Relaxed structures: AgF

In AgF, every Ag atom was replaced by Li, Na, Cu or Au. Each began in the structure of AgF, and the atoms and the lattice relaxed within its symmetry.

NaF (Fm-3m), relaxed in optB88-vdW (CP2K):
{"group": "Fm-3m", "cell": {"a": 4.637}, "sites": [["F", "4b", 0, 0, 0.5], ["Na", "4a", 0, 0, 0]]}

CuF (Fm-3m), unstable to distortion according to a learned potential, relaxed in PBEsol (VASP):
{"group": "Fm-3m", "cell": {"a": 4.479}, "sites": [["Cu", "4a", 0, 0, 0], ["F", "4b", 0, 0, 0.5]]}

CuF (Fm-3m), unstable to distortion according to a learned potential, relaxed in LDA (GPAW):
{"group": "Fm-3m", "cell": {"a": 4.405}, "sites": [["Cu", "4a", 0, 0, 0], ["F", "4b", 0, 0, 0.5]]}

CuF (Fm-3m), unstable to distortion according to a learned potential, relaxed in optB88-vdW (CP2K):
{"group": "Fm-3m", "cell": {"a": 4.575}, "sites": [["Cu", "4a", 0, 0, 0], ["F", "4b", 0, 0, 0.5]]}

AuF (Fm-3m), unstable to distortion according to a learned potential, relaxed in PBEsol (VASP):
{"group": "Fm-3m", "cell": {"a": 4.927}, "sites": [["Au", "4a", 0, 0, 0], ["F", "4b", 0, 0, 0.5]]}

AuF (Fm-3m), unstable to distortion according to a learned potential, relaxed in LDA (GPAW):
{"group": "Fm-3m", "cell": {"a": 4.874}, "sites": [["Au", "4a", 0, 0, 0], ["F", "4b", 0, 0, 0.5]]}

AuF (Fm-3m), unstable to distortion according to a learned potential, relaxed in r2SCAN (VASP):
{"group": "Fm-3m", "cell": {"a": 4.978}, "sites": [["Au", "4a", 0, 0, 0], ["F", "4b", 0, 0, 0.5]]}

AuF (Fm-3m), unstable to distortion according to a learned potential, relaxed in optB88-vdW (CP2K):
{"group": "Fm-3m", "cell": {"a": 5.025}, "sites": [["Au", "4a", 0, 0, 0], ["F", "4b", 0, 0, 0.5]]}

NaF (Fm-3m), held on the lattice of AgF, relaxed in LDA (GPAW):
{"group": "Fm-3m", "cell": {"a": 4.791}, "sites": [["F", "4b", 0, 0, 0.5], ["Na", "4a", 0, 0, 0]]}

NaF (Fm-3m), held on the lattice of AgF, relaxed in optB88-vdW (CP2K):
{"group": "Fm-3m", "cell": {"a": 4.975}, "sites": [["F", "4b", 0, 0, 0.5], ["Na", "4a", 0, 0, 0]]}
